Relaxed structures: InAsS

In InAsS, every As atom was replaced by P, Sb or Bi. Each began in the structure of InAsS, and the atoms and the lattice relaxed within its symmetry.

InAsS (P21/m), relaxed in vdW-DF2 (VASP) (doubtful: it relaxed to a cell whose proportions differ from the given one's by over 8%):
{"group": "P2_1/m", "cell": {"a": 4.666, "b": 4.047, "c": 8.728, "beta": 98.17}, "sites": [["As", "2e", 0.3191, 0.75, 0.4895], ["In", "2e", 0.1526, 0.75, 0.1734], ["S", "2e", 0.222, 0.75, 0.8791]]}

InSbS (P21/m), relaxed in PBEsol (our DFT code):
{"group": "P2_1/m", "cell": {"a": 4.591, "b": 4.051, "c": 8.829, "beta": 104.23}, "sites": [["In", "2e", 0.1533, 0.25, 0.1669], ["S", "2e", 0.2007, 0.25, 0.8828], ["Sb", "2e", 0.3595, 0.75, 0.5708]]}

InSbS (P21/m), relaxed in vdW-DF2 (VASP):
{"group": "P2_1/m", "cell": {"a": 5.053, "b": 4.225, "c": 9.337, "beta": 105.02}, "sites": [["In", "2e", 0.0047, 0.75, 0.1635], ["S", "2e", 0.2939, 0.25, 0.1163], ["Sb", "2e", 0.1962, 0.25, 0.5705]]}

InSbS (P21/m), held on the lattice of InAsS, relaxed in r2SCAN (our DFT code):
{"group": "P2_1/m", "cell": {"a": 4.032, "b": 3.862, "c": 8.544, "beta": 94.8}, "sites": [["In", "2e", 0.288, 0.75, 0.1544], ["S", "2e", 0.231, 0.75, 0.8604], ["Sb", "2e", 0.2541, 0.75, 0.4784]]}

InSbS (P21/m), held on the lattice of InAsS, relaxed in PBEsol (our DFT code):
{"group": "P2_1/m", "cell": {"a": 3.961, "b": 3.828, "c": 8.434, "beta": 93.31}, "sites": [["In", "2e", 0.273, 0.75, 0.1534], ["S", "2e", 0.2368, 0.75, 0.8557], ["Sb", "2e", 0.25, 0.75, 0.4819]]}
